Relaxed structures: TaCo2

In TaCo2, every Co atom was replaced by Cu, Ir or Pt. Each began in the structure of TaCo2, and the atoms and the lattice relaxed within its symmetry.

TaCo2 (Fd-3m), spin-polarized, relaxed in r2SCAN (VASP):
{"group": "Fd-3m", "origin": 2, "cell": {"a": 6.756}, "sites": [["Co", "16d", 0, 0, 0.5], ["Ta", "8a", 0.125, 0.125, 0.125]]}

TaCo2 (Fd-3m), spin-polarized, relaxed in revTPSS (VASP):
{"group": "Fd-3m", "origin": 2, "cell": {"a": 6.649}, "sites": [["Co", "16d", 0, 0, 0.5], ["Ta", "8a", 0.125, 0.125, 0.125]]}

TaCo2 (Fd-3m), spin-polarized, relaxed in OFR2 (VASP):
{"group": "Fd-3m", "origin": 2, "cell": {"a": 6.642}, "sites": [["Co", "16d", 0, 0, 0.5], ["Ta", "8a", 0.125, 0.125, 0.125]]}

TaCu2 (Fd-3m), relaxed in r2SCAN (VASP):
{"group": "Fd-3m", "origin": 2, "cell": {"a": 6.869}, "sites": [["Cu", "16d", 0, 0, 0.5], ["Ta", "8a", 0.125, 0.125, 0.125]]}

TaCu2 (Fd-3m), relaxed in PBEsol (VASP):
{"group": "Fd-3m", "origin": 2, "cell": {"a": 6.832}, "sites": [["Cu", "16d", 0, 0, 0.5], ["Ta", "8a", 0.125, 0.125, 0.125]]}

TaCu2 (Fd-3m), relaxed in revTPSS (VASP):
{"group": "Fd-3m", "origin": 2, "cell": {"a": 6.833}, "sites": [["Cu", "16d", 0, 0, 0.5], ["Ta", "8a", 0.125, 0.125, 0.125]]}

TaCu2 (Fd-3m), relaxed in OFR2 (VASP):
{"group": "Fd-3m", "origin": 2, "cell": {"a": 6.834}, "sites": [["Cu", "16d", 0, 0, 0.5], ["Ta", "8a", 0.125, 0.125, 0.125]]}

TaIr2 (Fd-3m), unstable to distortion according to a learned potential, relaxed in PBEsol (VASP):
{"group": "Fd-3m", "origin": 2, "cell": {"a": 7.223}, "sites": [["Ir", "16d", 0, 0, 0.5], ["Ta", "8a", 0.125, 0.125, 0.125]]}

TaIr2 (Fd-3m), unstable to distortion according to a learned potential, relaxed in revTPSS (VASP):
{"group": "Fd-3m", "origin": 2, "cell": {"a": 7.222}, "sites": [["Ir", "16d", 0, 0, 0.5], ["Ta", "8a", 0.125, 0.125, 0.125]]}

TaIr2 (Fd-3m), unstable to distortion according to a learned potential, relaxed in OFR2 (VASP):
{"group": "Fd-3m", "origin": 2, "cell": {"a": 7.232}, "sites": [["Ir", "16d", 0, 0, 0.5], ["Ta", "8a", 0.125, 0.125, 0.125]]}

TaPt2 (Fd-3m), unstable to distortion according to a learned potential, relaxed in PBEsol (VASP):
{"group": "Fd-3m", "origin": 2, "cell": {"a": 7.29}, "sites": [["Pt", "16d", 0, 0, 0.5], ["Ta", "8a", 0.125, 0.125, 0.125]]}

TaPt2 (Fd-3m), unstable to distortion according to a learned potential, relaxed in revTPSS (VASP):
{"group": "Fd-3m", "origin": 2, "cell": {"a": 7.292}, "sites": [["Pt", "16d", 0, 0, 0.5], ["Ta", "8a", 0.125, 0.125, 0.125]]}

TaPt2 (Fd-3m), unstable to distortion according to a learned potential, relaxed in OFR2 (VASP):
{"group": "Fd-3m", "origin": 2, "cell": {"a": 7.301}, "sites": [["Pt", "16d", 0, 0, 0.5], ["Ta", "8a", 0.125, 0.125, 0.125]]}

TaPt2 (Fd-3m), held on the lattice of TaCo2, relaxed in r2SCAN (VASP):
{"group": "Fd-3m", "origin": 2, "cell": {"a": 6.756}, "sites": [["Pt", "16d", 0, 0, 0.5], ["Ta", "8a", 0.125, 0.125, 0.125]]}

TaPt2 (Fd-3m), held on the lattice of TaCo2, relaxed in PBEsol (VASP):
{"group": "Fd-3m", "origin": 2, "cell": {"a": 6.639}, "sites": [["Pt", "16d", 0, 0, 0.5], ["Ta", "8a", 0.125, 0.125, 0.125]]}

TaPt2 (Fd-3m), held on the lattice of TaCo2, relaxed in revTPSS (VASP):
{"group": "Fd-3m", "origin": 2, "cell": {"a": 6.649}, "sites": [["Pt", "16d", 0, 0, 0.5], ["Ta", "8a", 0.125, 0.125, 0.125]]}

TaPt2 (Fd-3m), held on the lattice of TaCo2, relaxed in OFR2 (VASP):
{"group": "Fd-3m", "origin": 2, "cell": {"a": 6.642}, "sites": [["Pt", "16d", 0, 0, 0.5], ["Ta", "8a", 0.125, 0.125, 0.125]]}
